Magnetic moments of TaNi9Al2 (P4/mmm)

The starting structure is Materials Project mp-1218003.

Method
VASP relaxed the atoms and the lattice in PBE, with PBE PAW potentials (Al, Ni_pv, Ta_pv), a 520 eV cutoff, Gaussian smearing of 0.1 eV and 7×7×3 k-points along the computed cell's own vectors. The spins are collinear and spin–orbit coupling is left out, so no moment has an orbital part. An atom's moment is the part within a sphere round it, so the atoms' moments needn't add up to the cell's. In a test, a search of spin orders like the one below ended with antiparallel spins for three in four known antiferromagnets, and with parallel ones for seven in eight ferromagnets.

Computing times, on virtual CPUs of a shared server
Method | k-points | Work | Runs | Total CPU time
PBE (VASP) | 7×7×3 | 1 cell of 12 atoms, relaxed | 6 | 4.8 h
A total includes any relaxation, mostly from another method's geometry, and further runs for band edges, spin states, other properties or references, whose cells and meshes can differ.

The PBE formation energy is against the pure elements, each relaxed by the same method, and has no fitted corrections. In a test on known compounds, such values lay typically 0.05 eV per atom from measured enthalpies, and over 0.18 in one case of ten. It doesn't show whether the crystal is stable against other compounds.

Structure
The crystal is tetragonal (P4/mmm). Its 12-atom cell in POSCAR format:
TaNi9Al2
1.0
3.6078 0 0
0 3.6078 0
0 0 10.6835
Al Ni Ta
2 9 1
Direct
0 0 0.3391
0 0 0.6609
0.5 0.5 0
0.5 0.5 0.3363
0.5 0.5 0.6637
0.5 0 0.1712
0.5 0 0.5
0.5 0 0.8288
0 0.5 0.1712
0 0.5 0.5
0 0.5 0.8288
0 0 0

Spin moments in μB, in the same order of atoms:
PBE: 0.00 0.00 0.00 0.08 0.08 0.03 0.09 0.03 0.03 0.09 0.03 −0.01

Results
Property | Method and value
Net spin moment of the 12-atom cell | PBE gives 0.38 μB
Formation energy | PBE gives −0.438 eV/atom
Volume | PBE gives 11.59 Å³ per atom

In PBE the state given has no atom with a moment of 0.1 μB or more, and no gap or one of under 0.1 eV. Its spins started with sizes of 1.5 μB on Ni. The crystal was first relaxed from a start with parallel spins, and two other patterns of signs were then tried at that geometry. The first state is the one given. The nearest other had no atom with a moment of 0.1 μB or more, with a net moment of 0.00 μB for this cell, and lay within 1 meV per atom of Ni of it, above or below. So small a difference leaves the true order open. The relaxation kept the symmetry of the atoms and their starting spins. Any distortions of under 0.02 Å were then averaged out.